Triclinic Au4Se4Br3F from first principles

This crystal was derived from AuSCl (P-1) by replacing S by Se, then replacing 75% of the Cl by Br in an ordered pattern, then replacing Cl by F.

Method
The geometry is from r2SCAN (500 eV cutoff). Single-point runs followed with the hybrid HSE06. Values from PBEsol follow a separate relaxation.

Computing times, on virtual CPUs of a shared AMD EPYC server
Method | k-points | One run
r2SCAN | 4×4×3 | 3.7 min on 1 CPU
PBEsol | 4×4×3 | 2.6 min on 1 CPU
HSE06 | 3×3×2 | 2.2 min on 2 CPUs
One run is the wall time to compute the 12-atom cell from scratch, at fixed geometry with those k-points, plus any analysis of its bands, orbitals and charges, which differs between methods. Semilocal runs correct the energies, forces and stresses of HSE06 for a coarse k-mesh, and a single run's time leaves them out.

The formation energy's elemental references include the Br2 molecule. The HSE06 k-mesh is coarse, which can put its gap about 0.05 eV off.

Structure
data_Au4Se4Br3F
_symmetry_space_group_name_H-M 'P1'
_symmetry_Int_Tables_number 1
_cell_length_a 6.046
_cell_length_b 7.42
_cell_length_c 8.021
_cell_angle_alpha 83.3
_cell_angle_beta 81.62
_cell_angle_gamma 73.55
loop_
_atom_site_label
_atom_site_fract_x
_atom_site_fract_y
_atom_site_fract_z
Se1 0.3353 0.1376 0.9732
Se2 0.8406 0.6428 0.471
Se3 0.6565 0.8684 0.0283
Se4 0.1598 0.3719 0.5259
Br1 0.7836 0.3387 0.9665
F1 0.3138 0.7732 0.4767
Br2 0.2087 0.6704 0.0388
Br3 0.7133 0.177 0.5223
Au1 0.9952 0.004 0.002
Au2 0.4987 0.5065 0.4969
Au3 0.2462 0.2548 0.2494
Au4 0.7484 0.7547 0.7491

Properties
Property | r2SCAN | HSE06 | PBEsol
Band gap (eV) | 0.77 | 1.30 | 0.67
Formation energy (eV/atom) | −0.324 | n/a | −0.251
Volume per atom (Å³) | 28.36 | n/a | 27.46
Bulk modulus (GPa) | n/a | n/a | 15

In r2SCAN the gap is indirect; the valence edge is mainly Br p, Au d and Au s; the conduction edge is mainly Br p, Au d and Se p.

Stability
At 0 K, r2SCAN finds a vibration that is very soft or unstable.